Relaxed structures: In3P2Sb

Films of In3P2Sb with (100) faces were cut to different thicknesses. Each has the bulk's composition, and bare surfaces. Indices refer to the conventional cell of the ordered crystal (I-4m2). On the cubic axes of the simpler crystal in which P and Sb aren't told apart, (100) is of the type {110}. The in-plane lattice was held at the bulk's, and all atoms relaxed.

The (100) surface of In3P2Sb (I-4m2), 4.4 Å film, relaxed in PBE (Quantum ESPRESSO):
12
Lattice="4.3759 0 0 0 18.4793 0 0 0 15.1881" pbc="T T F"
Sb 2.188 9.507 5.006
In 0 10.639 6.349
P 2.188 3.006 6.921
In 2.188 7.488 6.979
P 2.188 15.918 7.117
In 0 4.26 7.422
In 2.188 13.5 7.766
P 0 6.678 8.071
In 0 16.727 8.209
P 0 12.246 8.268
In 2.188 1.4 8.839
Sb 0 0.268 10.182

The (100) surface of In3P2Sb (I-4m2), 6.6 Å film, relaxed in PBE (Quantum ESPRESSO):
18
Lattice="4.3759 0 0 0 18.4793 0 0 0 17.3761" pbc="T T F"
Sb 2.188 9.179 6.065
P 2.188 3.25 6.359
P 2.188 15.2 6.351
In 0 16.477 6.846
In 0 4.499 6.923
In 0 10.694 6.899
Sb 0 0.209 8.688
In 2.188 2.042 8.688
P 0 6.392 8.688
In 2.188 7.891 8.688
P 0 12.543 8.688
In 2.188 14.017 8.688
In 0 4.499 10.454
In 0 10.694 10.477
In 0 16.477 10.53
P 2.188 3.25 11.017
P 2.188 15.2 11.025
Sb 2.188 9.179 11.311

The (100) surface of In3P2Sb (I-4m2), 8.8 Å film, relaxed in PBE (Quantum ESPRESSO):
24
Lattice="4.3759 0 0 0 18.4793 0 0 0 19.5642" pbc="T T F"
P 2.188 3.348 6.215
Sb 2.188 9.322 6.15
P 2.188 14.997 6.381
In 0 16.273 6.864
In 0 4.488 6.978
In 0 10.694 7.233
In 2.188 1.862 8.324
Sb 0 0.087 8.522
In 2.188 7.781 8.574
P 0 6.327 8.75
In 2.188 13.943 8.744
P 0 12.514 9.007
P 2.188 3.274 10.557
In 0 4.704 10.82
P 2.188 15.566 10.814
Sb 2.188 9.326 11.043
In 0 17.021 10.99
In 0 11.102 11.24
In 2.188 1.455 12.331
In 2.188 13.727 12.587
In 2.188 7.033 12.7
P 0 5.758 13.183
P 0 12.587 13.349
Sb 0 0.082 13.414
